Magnetic moments of Na4Fe3NiO8 (R-3m)

The starting structure is that of Li4Fe3NiO8 (R-3m), with Li replaced by Na.

Method
VASP relaxed the atoms and the lattice in PBE+U, with PBE PAW potentials (O, Na_pv, Fe_pv, Ni_pv), a 520 eV cutoff, Gaussian smearing of 0.05 eV, U = 5.3 eV on Fe d, U = 6.2 eV on Ni d and 5×5×5 k-points along the computed cell's own vectors. r2SCAN was run once at that geometry, with no U, from the same starting spins. The spins are collinear and spin–orbit coupling is left out, so no moment has an orbital part. An atom's moment is the part within a sphere round it, so the atoms' moments needn't add up to the cell's. In a test, such moments on V to Ni lay typically 0.2 to 0.4 μB from measured ordered moments. In a test, a search of spin orders like the one below ended with antiparallel spins for three in four known antiferromagnets, and with parallel ones for seven in eight ferromagnets.

Computing times, on virtual CPUs of a shared Intel Xeon server
Method | k-points | Work | Runs | Total CPU time
PBE+U (VASP) | 5×5×5 | 1 cell of 16 atoms, relaxed | 10 | 2.6 h
r2SCAN (VASP) | 5×5×5 | 1 cell of 16 atoms, fixed geometry | 1 | 30 min
A total includes any relaxation, mostly from another method's geometry, and further runs for band edges, spin states, other properties or references, whose cells and meshes can differ.

In a metal, r2SCAN tends to overstate moments. The PBE+U formation energy is against the pure elements, each relaxed by the same method but with no U on Fe or Ni. It includes the fitted corrections of Wang et al. (2021) that the Materials Project uses: −0.687 eV for each O, −2.256 eV for each Fe and −2.541 eV for each Ni. In a test on known compounds, such values lay typically 0.05 eV per atom from measured enthalpies, and over 0.18 in one case of ten. It doesn't show whether the crystal is stable against other compounds.

Structure
The crystal is trigonal, R-3m (No. 166, hexagonal axes), with a = 6.084 Å, c = 16.260 Å. These and the sites are of the conventional cell, and the computed one has 16 atoms.

Element | Site | Position | Spin moment in PBE+U (μB) | Spin moment in r2SCAN (μB)
O | 6c | 0, 0, 0.2648 | 0.24 | 0.32
O | 18h | 0.1703, 0.3405, 0.0665 | 0.12 | 0.21
Na | 3b | 0, 0, 1/2 | 0.01 | 0.01
Na | 9d | 0, 1/2, 1/2 | 0.01 | 0.01
Fe | 9e | 0, 1/2, 0 | 4.24 | 4.04
Ni | 3a | 0, 0, 0 | 1.68 | 1.44

Results
Net spin moment of the 16-atom cell: PBE+U gives 16.00 μB, r2SCAN gives 16.00 μB
Formation energy: PBE+U gives −1.692 eV/atom
Volume: PBE+U gives 10.86 Å³ per atom

In PBE+U the state given has parallel spins, and no gap or one of under 0.1 eV. Its spins started with sizes of 5 μB on Fe and 1 μB on Ni. The crystal was first relaxed from a start with parallel spins, and two other patterns of signs were then tried at that geometry. The first state is the one given. The nearest other had antiparallel spins that don't cancel, with a net moment of 3.59 μB for this cell, and lay 8 meV per atom of Fe or Ni above it. So small a difference leaves the true order open. The relaxation kept the symmetry of the atoms and their starting spins. Any distortions of under 0.02 Å were then averaged out.